Relaxed structures: In4SbP3

In In4SbP3, one P atom in 12 was replaced by C, Ge or As. All runs used one cell of 32 atoms, in which the atoms and the lattice relaxed.

C substituting for P in In4SbP3 (P-43m), 1 in 12, relaxed in r2SCAN (VASP):
{"group": "I-42m", "cell": {"a": 12.048, "c": 11.971}, "sites": [["C", "2a", 0, 0, 0], ["In", "8i", 0.1045, 0.1045, 0.1123], ["In", "8i", 0.1193, 0.1193, 0.6339], ["In", "16j", 0.1189, 0.3781, 0.367], ["P", "2b", 0, 0, 0.5], ["P", "4c", 0, 0.5, 0], ["P", "16j", 0.0016, 0.2463, 0.2442], ["Sb", "8i", 0.248, 0.248, 0.0031]]}

C substituting for P in In4SbP3 (P-43m), 1 in 12, relaxed in PBE (VASP):
{"group": "I-42m", "cell": {"a": 12.164, "c": 12.093}, "sites": [["C", "2a", 0, 0, 0], ["In", "8i", 0.1043, 0.1043, 0.1122], ["In", "8i", 0.1191, 0.1191, 0.6341], ["In", "16j", 0.1188, 0.3781, 0.3669], ["P", "2b", 0, 0, 0.5], ["P", "4c", 0, 0.5, 0], ["P", "16j", 0.0017, 0.2462, 0.2441], ["Sb", "8i", 0.248, 0.248, 0.0032]]}

Ge substituting for P in In4SbP3 (P-43m), 1 in 12, relaxed in r2SCAN (VASP):
{"group": "I-42m", "cell": {"a": 12.154, "c": 12.171}, "sites": [["Ge", "2a", 0, 0, 0], ["In", "8i", 0.119, 0.119, 0.631], ["In", "8i", 0.1191, 0.1191, 0.1343], ["In", "16j", 0.1178, 0.3801, 0.8699], ["P", "2b", 0, 0, 0.5], ["P", "4c", 0, 0.5, 0], ["P", "16j", 0.0007, 0.2515, 0.252], ["Sb", "8i", 0.2496, 0.2496, 0.0007]]}

Ge substituting for P in In4SbP3 (P-43m), 1 in 12, relaxed in PBE (VASP):
{"group": "I-42m", "cell": {"a": 12.28, "c": 12.296}, "sites": [["Ge", "2a", 0, 0, 0], ["In", "8i", 0.119, 0.119, 0.6308], ["In", "8i", 0.1193, 0.1193, 0.1351], ["In", "16j", 0.1176, 0.3802, 0.8699], ["P", "2b", 0, 0, 0.5], ["P", "4c", 0, 0.5, 0], ["P", "16j", 0.0006, 0.2515, 0.2522], ["Sb", "8i", 0.2494, 0.2494, 0.0007]]}

As substituting for P in In4SbP3 (P-43m), 1 in 12, relaxed in r2SCAN (VASP):
{"group": "I-42m", "cell": {"a": 12.156, "c": 12.164}, "sites": [["As", "2a", 0, 0, 0], ["In", "8i", 0.119, 0.119, 0.6304], ["In", "8i", 0.1219, 0.1219, 0.1345], ["In", "16j", 0.1185, 0.3807, 0.8696], ["P", "2b", 0, 0, 0.5], ["P", "4c", 0, 0.5, 0], ["P", "16j", 0.0001, 0.251, 0.7487], ["Sb", "8i", 0.2496, 0.2496, 0.4997]]}

As substituting for P in In4SbP3 (P-43m), 1 in 12, relaxed in PBE (VASP):
{"group": "I-42m", "cell": {"a": 12.281, "c": 12.301}, "sites": [["As", "2a", 0, 0, 0], ["In", "8i", 0.1189, 0.1189, 0.6304], ["In", "8i", 0.122, 0.122, 0.1349], ["In", "16j", 0.1183, 0.3808, 0.8696], ["P", "2b", 0, 0, 0.5], ["P", "4c", 0, 0.5, 0], ["P", "16j", 0.0001, 0.251, 0.7486], ["Sb", "8i", 0.2496, 0.2496, 0.4997]]}
